Relaxed structures: KICl2

In KICl2, a fraction x of the K atoms was replaced by Na. Every composition used one cell of 8 atoms with 2 of these sites, and the atoms and the lattice relaxed.

KICl2 (C2/c), relaxed in r2SCAN (our DFT code):
{"group": "C2/c", "cell": {"a": 14.252, "b": 4.859, "c": 9.024, "beta": 104.25}, "sites": [["Cl", "8f", 0.1566, 0.2445, 0.1412], ["I", "4a", 0, 0, 0], ["K", "4d", 0.25, 0.25, 0.5]]}

KICl2 (C2/c), relaxed in r2SCAN+D4 (our DFT code):
{"group": "C2/c", "cell": {"a": 14.075, "b": 4.774, "c": 8.942, "beta": 102.71}, "sites": [["Cl", "8f", 0.1549, 0.2477, 0.1458], ["I", "4a", 0, 0, 0], ["K", "4d", 0.25, 0.25, 0.5]]}

KICl2 (C2/c), relaxed in rMS-RPBEl (VASP):
{"group": "C2/c", "cell": {"a": 15.661, "b": 5.386, "c": 9.556, "beta": 111.53}, "sites": [["Cl", "8f", 0.1572, 0.2162, 0.618], ["I", "4a", 0, 0, 0], ["K", "4c", 0.25, 0.25, 0]]}

KNaI2Cl4 (P-1), relaxed in PBEsol (our DFT code):
{"group": "P-1", "cell": {"a": 4.442, "b": 7.71, "c": 8.499, "alpha": 104.77, "beta": 90.97, "gamma": 106.71}, "sites": [["Cl", "2i", 0.0601, 0.6727, 0.8832], ["Cl", "2i", 0.4009, 0.3102, 0.6599], ["I", "1a", 0, 0, 0], ["I", "1b", 0, 0, 0.5], ["K", "1g", 0, 0.5, 0.5], ["Na", "1e", 0.5, 0.5, 0]]}

KNaI2Cl4 (P-1), relaxed in r2SCAN+D4 (our DFT code):
{"group": "P-1", "cell": {"a": 4.361, "b": 7.665, "c": 8.438, "alpha": 102.24, "beta": 92.04, "gamma": 106.19}, "sites": [["Cl", "2i", 0.0635, 0.6763, 0.8787], ["Cl", "2i", 0.4034, 0.3026, 0.6676], ["I", "1a", 0, 0, 0], ["I", "1b", 0, 0, 0.5], ["K", "1g", 0, 0.5, 0.5], ["Na", "1e", 0.5, 0.5, 0]]}

NaICl2 (C2/c), relaxed in PBEsol (our DFT code):
{"group": "C2/c", "cell": {"a": 14.584, "b": 4.181, "c": 8.057, "beta": 102.47}, "sites": [["Cl", "8f", 0.1604, 0.2308, 0.142], ["I", "4a", 0, 0, 0], ["Na", "4d", 0.25, 0.25, 0.5]]}

NaICl2 (C2/c), relaxed in r2SCAN+D4 (our DFT code):
{"group": "C2/c", "cell": {"a": 14.636, "b": 4.152, "c": 7.993, "beta": 101.34}, "sites": [["Cl", "8f", 0.1593, 0.2325, 0.1436], ["I", "4a", 0, 0, 0], ["Na", "4d", 0.25, 0.25, 0.5]]}

NaICl2 (C2/c), relaxed in rMS-RPBEl (VASP):
{"group": "C2/c", "cell": {"a": 15.487, "b": 4.594, "c": 8.678, "beta": 106.6}, "sites": [["Cl", "8f", 0.1612, 0.1971, 0.6232], ["I", "4a", 0, 0, 0], ["Na", "4c", 0.25, 0.25, 0]]}

NaICl2 (C2/c), relaxed in LDA (SIESTA):
{"group": "C2/c", "cell": {"a": 14.048, "b": 3.889, "c": 7.779, "beta": 98.83}, "sites": [["Cl", "8f", 0.1596, 0.2497, 0.1581], ["I", "4a", 0, 0, 0], ["Na", "4d", 0.25, 0.25, 0.5]]}
